WMo4AsP4 (Cm)

WMo4AsP4 was modelled from WMo4P5 (Cm; itself made from MoP by substitution) by replacing 20% of the P by As in an ordered pattern.

We optimised the atoms and lattice with plane-wave PBE in GPAW, keeping the symmetry. For comparison we relaxed it with the machine-learned potential SevenNet-0.

Computing times, on virtual CPUs of a shared server
Method | k-points | One run
PBE (GPAW) | 9×5×9 | 3.5 min on 8 CPUs
r2SCAN (VASP) | 9×5×9 | not given
SevenNet-0 | n/a | under 1 s on 1 CPU
One run is the wall time to compute the 10-atom cell from scratch, at fixed geometry with those k-points, plus any analysis of its bands, orbitals and charges, which differs between methods.

The density of states is a broadened average over interpolated bands, and can be 20% or more from the value at the Fermi level itself. The formation energy's elemental references include orthorhombic P.

The crystal is monoclinic (Cm). Its primitive cell in POSCAR format:
WMo4AsP4
1.0
0 0 3.2627
-6.5189 0.0042 0
0.7441 -7.0186 -1.6314
As P Mo W
1 4 4 1
Direct
0.1668 0.1669 0.3336
0.7679 0.5652 0.5358
0.3651 0.964 0.7301
0.968 0.3674 0.9361
0.5654 0.7698 0.1309
0.9966 0.9957 0.9932
0.5994 0.4109 0.1989
0.1991 0.7917 0.3982
0.8048 0.2022 0.6095
0.4002 0.5996 0.8003

Property | Method and value
Formation energy (eV/atom) | PBE gives −0.535, SevenNet-0 gives −0.526
Volume per atom (Å³) | PBE gives 14.93, SevenNet-0 gives 15.03
Bulk modulus (GPa) | SevenNet-0 gives 192
Density of states within 0.4 eV of E_F (states/eV per atom) | PBE gives 0.43

It has no band gap in PBE, and the states at the Fermi level are mainly Mo d.

At 0 K, SevenNet-0 finds a vibration that is very soft or unstable. Its PBE energy of mixing from WMo4P5 and WMo4As5 in the Cm structure is +3 meV/atom.